Relaxed structures: Zn2NCl

Sheets with different numbers of (0001) layers were taken from layered Zn2NCl, stacked as in the bulk. Indices refer to the conventional cell of the ordered crystal (R3m). Each sheet stands free in vacuum, and its atoms and in-plane lattice relaxed.

A sheet of Zn2NCl (R3m), 1 layer, relaxed in PBE+D3(BJ) (VASP):
4
Lattice="3.4472 0 0 -1.7236 2.9854 0 0 0 16.4808" pbc="T T F"
Cl 0 1.99 6.487
Zn 0 0 7.874
N 0 0 9.774
Zn 1.724 0.995 9.982

A sheet of Zn2NCl (R3m), 2 layers, relaxed in PBE+D3(BJ) (VASP):
8
Lattice="3.4466 0 0 -1.7233 2.9848 0 0 0 23.0033" pbc="T T F"
Cl 0 1.99 6.489
Zn 0 0 7.875
N 0 0 9.772
Zn 1.723 0.995 9.999
Cl 1.723 0.995 13.004
Zn 0 1.99 14.393
N 0 1.99 16.292
Zn 0 0 16.5

A sheet of Zn2NCl (R3m), 3 layers, relaxed in PBE+D3(BJ) (VASP):
12
Lattice="3.4472 0 0 -1.7236 2.9854 0 0 0 29.5258" pbc="T T F"
Cl 0 1.99 6.538
Zn 0 0 7.924
N 0 0 9.819
Zn 1.724 0.995 10.049
Cl 1.724 0.995 13.001
Zn 0 1.99 14.39
N 0 1.99 16.281
Zn 0 0 16.505
Cl 0 0 19.485
Zn 1.724 0.995 20.874
N 1.724 0.995 22.773
Zn 0 1.99 22.982
